Computed properties of MgLuYO4 (Aem2)

This crystal was modelled from MgLaYO4 (Aem2; itself made from MgLa2O4 by substitution) by replacing La by Lu.

How was it computed?
Our DFT code relaxed the cell in PBE, with our DFT code's soft PAW datasets, plane waves to 420 eV, Gaussian smearing of 0.02 eV. That geometry also served for the hybrid PBE0@PBE (GPAW). A copy was also relaxed with the machine-learned potential MACE-MPA-0+D3(BJ).

Computing times, on virtual CPUs of a shared Intel Xeon (Granite Rapids) server
Method | k-points | One run
PBE (our DFT code) | 5×5×5 | 2.3 min on 1 CPU
r2SCAN (our DFT code) | 5×5×5 | 73 s on 1 CPU
PBE0@PBE (GPAW) | 3×3×3 | not given
HSE06 (our DFT code) | 3×3×3 | 2.6 min on 2 CPUs
MACE-MPA-0+D3(BJ) | n/a | under 1 s on 1 CPU
One run is the wall time to compute the 14-atom cell from scratch, at fixed geometry with those k-points, plus any analysis of its bands, orbitals and charges, which differs between methods.

A machine-learned potential finds that this structure, once disturbed, distorts and gains at least 97 meV per atom.

Where are the atoms?
The crystal is orthorhombic (Aem2). Its primitive cell in extended XYZ format, in Å:
14
Lattice="5.559 0 0 0 2.7139 5.7673 0 -2.7139 5.7673" pbc="T T T"
O 0 0 3.336
O 4.745 -1.357 6.524
O 2.005 -1.357 4.972
O 0 0 9.103
O 2.779 0 2.468
O 3.554 1.357 4.972
O 0.814 1.357 6.524
O 2.779 0 8.235
Mg 1.396 -1.357 2.907
Mg 4.163 1.357 2.907
Y 1.366 -1.357 7.002
Y 4.193 1.357 7.002
Lu 4.142 -1.357 4.511
Lu 1.417 1.357 4.511

What is known of its stability?
At 0 K, PBE finds it unstable, with imaginary vibration at the zone centre (down to 148i cm⁻¹).

What does the calculation predict?
Property | PBE | PBE0@PBE | MACE-MPA-0+D3(BJ)
Band gap (eV) | 3.85 | 6.29 | n/a
Formation energy (eV/atom) | −3.121 | n/a | −3.435
Volume per atom (Å³) | 12.43 | n/a | 12.00
Highest TO phonon at Γ (cm⁻¹) | 658 | n/a | 708

In PBE the gap is nearly direct; the valence edge is mainly O p; the conduction edge is mainly Y s, Lu s and O s.